Ba2HfZrAs4 (P4mm)

Ba2HfZrAs4 was modelled from Ba2HfZrN4 (P4mm; itself made from BaZrN2 by substitution) by replacing N by As.

Method
PBEsol: plane-wave DFT (VASP), gave the structure
MACE-MPA-0: machine-learned potential, relaxed for itself

Computing times, on virtual CPUs of a shared server
Method | k-points | One run
PBEsol (VASP) | 7×7×4 | 2.8 min on 2 CPUs
MACE-MPA-0 | n/a | under 1 s on 1 CPU
One run is the wall time to compute the 8-atom cell from scratch, at fixed geometry with those k-points, plus any analysis of its bands, orbitals and charges, which differs between methods.

A machine-learned potential finds that this structure, once disturbed, distorts and gains at least 22 meV per atom. The density of states is a broadened average over interpolated bands, and can be 20% or more from the value at the Fermi level itself.

Structure
The crystal is tetragonal (P4mm). Its primitive cell in POSCAR format:
Ba2HfZrAs4
1.0
5.0097 0 0
0 5.0097 0
0 0 9.5116
As Zr Ba Hf
4 1 2 1
Direct
0 0 0.8434
0.5 0.5 0.1544
0 0.5 0.5038
0.5 0 0.5038
0.5 0.5 0.4154
0 0 0.1795
0.5 0.5 0.8159
0 0 0.584

Properties
Method | Formation energy (eV/atom) | Volume per atom (Å³) | Density of states at E_F (states/eV per atom)
PBEsol | −1.018 | 29.84 | 0.07
MACE-MPA-0 | −0.974 | 31.40 | n/a

It has no band gap in PBEsol, and the states at the Fermi level are mainly As p.

Stability
At 0 K, MACE-MPA-0 finds it unstable against strain.